Relaxed structures: V

In pure V, a fraction x of the V atoms was replaced by Zr. Every composition used one cell of 4 atoms, and the atoms and the lattice relaxed.

ZrV3 (Fm-3m), relaxed in PBEsol (VASP):
{"group": "Fm-3m", "cell": {"a": 6.213}, "sites": [["V", "4b", 0, 0, 0.5], ["V", "8c", 0.25, 0.25, 0.25], ["Zr", "4a", 0, 0, 0]]}

ZrV (Pm-3m), spin-polarized, relaxed in PBEsol (VASP):
{"group": "Pm-3m", "cell": {"a": 3.288}, "sites": [["V", "1b", 0.5, 0.5, 0.5], ["Zr", "1a", 0, 0, 0]]}

Zr3V (Fm-3m), spin-polarized, unstable to distortion according to a learned potential, relaxed in PBEsol (VASP):
{"group": "Fm-3m", "cell": {"a": 6.826}, "sites": [["V", "4b", 0, 0, 0.5], ["Zr", "4a", 0, 0, 0], ["Zr", "8c", 0.25, 0.25, 0.25]]}

Zr (Im-3m), relaxed in PBEsol (VASP):
{"group": "Im-3m", "cell": {"a": 3.521}, "sites": [["Zr", "2a", 0, 0, 0]]}
